Relaxed structures: NiPt3GeSi3

Biaxial strain was applied to NiPt3GeSi3 in the (010) plane. Positive strain is tensile. Indices refer to the conventional cell of the ordered crystal (Pm). The atoms and the rest of the lattice relaxed, so that the only stress is the imposed one.

NiPt3GeSi3 (Pm), -1.2% biaxial strain in the (010) plane, relaxed in PBE (VASP):
{"group": "Pm", "cell": {"a": 5.481, "b": 3.644, "c": 5.933, "beta": 90.57}, "sites": [["Ge", "1b", 0.8028, 0.5, 0.3994], ["Ni", "1a", 0.4967, 0, 0.3012], ["Pt", "1a", 0.0145, 0, 0.1894], ["Pt", "1b", 0.0034, 0.5, 0.809], ["Pt", "1b", 0.4951, 0.5, 0.6955], ["Si", "1a", 0.1864, 0, 0.5797], ["Si", "1a", 0.671, 0, 0.9289], ["Si", "1b", 0.33, 0.5, 0.0969]]}

NiPt3GeSi3 (Pm), -2.4% biaxial strain in the (010) plane, relaxed in PBE (VASP):
{"group": "Pm", "cell": {"a": 5.414, "b": 3.692, "c": 5.861, "beta": 90.57}, "sites": [["Ge", "1b", 0.8039, 0.5, 0.3955], ["Ni", "1a", 0.4985, 0, 0.3022], ["Pt", "1a", 0.0149, 0, 0.1889], ["Pt", "1b", 0.0021, 0.5, 0.8098], ["Pt", "1b", 0.4943, 0.5, 0.6947], ["Si", "1a", 0.1856, 0, 0.5829], ["Si", "1a", 0.6693, 0, 0.9253], ["Si", "1b", 0.3314, 0.5, 0.1007]]}

NiPt3GeSi3 (Pm), -3.6% biaxial strain in the (010) plane, relaxed in PBE (VASP):
{"group": "Pm", "cell": {"a": 5.348, "b": 3.743, "c": 5.789, "beta": 90.57}, "sites": [["Ge", "1b", 0.8049, 0.5, 0.3912], ["Ni", "1a", 0.5003, 0, 0.3032], ["Pt", "1a", 0.0153, 0, 0.1884], ["Pt", "1b", 0.0008, 0.5, 0.8105], ["Pt", "1b", 0.4935, 0.5, 0.6941], ["Si", "1a", 0.1848, 0, 0.5864], ["Si", "1a", 0.6675, 0, 0.9215], ["Si", "1b", 0.3328, 0.5, 0.1046]]}

NiPt3GeSi3 (Pm), -3.6% biaxial strain in the (010) plane, other dimensions held, relaxed in PBE (VASP):
{"group": "Pm", "cell": {"a": 5.348, "b": 3.595, "c": 5.789, "beta": 90.57}, "sites": [["Ge", "1b", 0.8061, 0.5, 0.3969], ["Ni", "1a", 0.5018, 0, 0.306], ["Pt", "1a", 0.0184, 0, 0.1866], ["Pt", "1b", 0.4905, 0.5, 0.691], ["Pt", "1b", 0.9982, 0.5, 0.8107], ["Si", "1a", 0.1826, 0, 0.5807], ["Si", "1a", 0.6661, 0, 0.9281], ["Si", "1b", 0.3362, 0.5, 0.1]]}
